Relaxed structures: BN

In BN, every B atom was replaced by Al or Ga. Each began in the structure of BN, and the atoms and the lattice relaxed within its symmetry.

AlN (P-6m2), unstable to distortion according to a learned potential, relaxed in rev-vdW-DF2 (VASP):
{"group": "P-6m2", "cell": {"a": 3.15, "c": 5.531}, "sites": [["Al", "1a", 0, 0, 0], ["Al", "1d", "1/3", "2/3", 0.5], ["N", "1c", "1/3", "2/3", 0], ["N", "1f", "2/3", "1/3", 0.5]]}

GaN (P-6m2), unstable to distortion according to a learned potential, relaxed in rev-vdW-DF2 (VASP):
{"group": "P-6m2", "cell": {"a": 3.218, "c": 6.083}, "sites": [["Ga", "1a", 0, 0, 0], ["Ga", "1d", "1/3", "2/3", 0.5], ["N", "1c", "1/3", "2/3", 0], ["N", "1f", "2/3", "1/3", 0.5]]}
